Crystal record: Fe6Ni2As3P (Pm)

Fe6Ni2As3P was built from Fe3NiP2 (Pmn21; itself made from MnCoP by substitution) by replacing 75% of the P by As in an ordered pattern.

How was it computed?
Structure relaxed by PBEsol in the program VASP. Relaxed separately: the machine-learned potential MACE-MPA-0.

Computing times, on virtual CPUs of a shared Intel Xeon server
Method | k-points | One run
PBEsol (VASP) | 9×6×5 | 3.8 min on 8 CPUs
MACE-MPA-0 | n/a | under 1 s on 1 CPU
One run is the wall time to compute the 12-atom cell from scratch, at fixed geometry with those k-points, plus any analysis of its bands, orbitals and charges, which differs between methods.

The formation energy's elemental references include orthorhombic P. The density of states is a broadened average over interpolated bands, and can be 20% or more from the value at the Fermi level itself. The spins were started parallel, and another order may lie lower.

Where are the atoms?
data_Fe6Ni2As3P
_symmetry_space_group_name_H-M 'Pm'
_symmetry_Int_Tables_number 6
_cell_length_a 5.72
_cell_length_b 3.607
_cell_length_c 6.736
_cell_angle_alpha 90
_cell_angle_beta 90.12
_cell_angle_gamma 90
loop_
_atom_site_label
_atom_site_fract_x
_atom_site_fract_y
_atom_site_fract_z
As1 0.9933 0.5 0.6237
As2 0.4981 0 0.3769
As3 0.5039 0.5 0.8782
P1 0.005 0 0.1189
Fe1 0.7146 0 0.6743
Fe2 0.786 0.5 0.3197
Fe3 0.2143 0 0.837
Fe4 0.275 0.5 0.1685
Fe5 0.103 0 0.4259
Fe6 0.8998 0.5 0.9507
Ni1 0.3879 0.5 0.562
Ni2 0.6192 0 0.0641

What does the calculation predict?
Property | PBEsol | MACE-MPA-0
Formation energy (eV/atom) | −0.272 | −0.205
Spin moment per atom (μB) | 0.66 | n/a
Volume per atom (Å³) | 11.58 | 12.22
Bulk modulus (GPa) | n/a | 134
Density of states within 0.4 eV of E_F (states/eV per atom) | 0.86 | n/a

It has no band gap in PBEsol, and the states at the Fermi level are mainly Fe d.

What is known of its stability?
At 0 K, MACE-MPA-0 finds no imaginary vibration in a supercell of 24 atoms.